Ta2MoSiC4 (P3m1)

Ta2MoSiC4 was modelled from Hf2MoSiC4 (P3m1; itself made from SiC by substitution) by rearranging the Mo and Hf atoms into a pattern of space group P3m1, then replacing Hf by Ta.

VASP relaxed the cell in r2SCAN, with PBE PAW potentials (C, Si, Mo_sv, Ta_pv), a 520 eV cutoff, Gaussian smearing of 0.1 eV. That geometry also served for the hybrid HSE06 (VASP). A copy was also relaxed with PBEsol (VASP).

Computing times, on virtual CPUs of a shared AMD EPYC server
Method | k-points | One run
r2SCAN (VASP) | 12×12×3 | not given
PBEsol (VASP) | 12×12×3 | not given
r2SCAN (GPAW) | 12×12×3 | 2.2 min on 8 CPUs
HSE06 (VASP) | 12×12×4 | not given
RPA@r2SCAN (VASP) | n/a | not given
PBEsol+DMFT (w2dynamics) | 16×16×4 | not given
One run is the wall time to compute the 8-atom cell from scratch, at fixed geometry with those k-points, plus any analysis of its bands, orbitals and charges, which differs between methods. HSE06 (VASP) takes its exact exchange from every second k-point along each axis. The RPA's time for a cell covers about twenty starts of its program, on the primitive cell and several k-meshes, which count as one run. DMFT's k-points and times are for primitive cells, which can have fewer atoms, and one run covers its bands and all the iterations of its loop.

The formation energy's elemental references include diamond-cubic C. Optical values are for the mean permittivity over polarisations, from direct transitions, broadened by 0.1 eV or more, and lack excitons, local fields and phonons. They have a k-mesh of their own (20×20×6), which can leave them a few per cent off. Free electrons have Gaussian fillings of 0.2 eV here, and an assumed damping of 0.1 eV. In tests on known metals, the reflectance of orange or red light was typically 5 points off, but up to 30 in coloured ones such as copper and gold. In tests on known crystals, the index and extinction at 193 nm were typically 0.1 off, and at times 0.6. HSE06 tends to make a metal's bands too wide and its moments too large, so a GGA is often nearer to measurement. The density of states is a broadened average over interpolated bands, and can be 20% or more from the value at the Fermi level itself.

The crystal is trigonal (P3m1). Its primitive cell in extended XYZ format, in Å:
8
Lattice="3.2723 0 0 -1.6362 2.8339 0 0 0 11.1243" pbc="T T T"
C 1.636 0.945 8.198
C 0 1.889 2.878
C 0 0 5.726
C 0 0 11.114
Si 0 0 7.632
Ta 0 0 2.097
Ta 1.636 0.945 10.36
Mo 0 1.889 4.858

Formation energy (eV/atom): r2SCAN gives 0.053, PBEsol gives 0.177
Volume per atom (Å³): r2SCAN gives 12.90, PBEsol gives 12.71
Reflectance at 589 nm (%): r2SCAN gives 46.6, PBEsol gives 46.1
Refractive index at 589 nm: r2SCAN gives 2.54, PBEsol gives 2.52
Extinction coefficient at 193 nm: r2SCAN gives 2.11, PBEsol gives 2.25
Density of states at E_F (states/eV per atom): r2SCAN gives 0.51, HSE06 gives 0.36, PBEsol gives 0.52

It has no band gap in r2SCAN, and the states at the Fermi level are mainly Mo d and Ta d. It has none in HSE06 either. Dynamical mean-field theory (PBEsol+DMFT in w2dynamics; U = 3.2 eV and J = 0.53 eV on Mo d) describes the paramagnet at 600 K. Such results depend on U and J. The paramagnet is a Fermi liquid. It has a mass enhancement of 1.1 and no large unscreened d moment.

At 0 K, the machine-learned potential MACE-MPA-0 finds no imaginary vibration in a supercell of 32 atoms. In r2SCAN it is unstable against its elements. The RPA's numerical error is about 5 meV per atom in a crystal with a clear gap and 15 in one without, or at times three times that, so it doesn't resolve smaller differences. In RPA@r2SCAN (VASP), at the r2SCAN geometry, this crystal's formation energy from the elements is 0.162 eV/atom.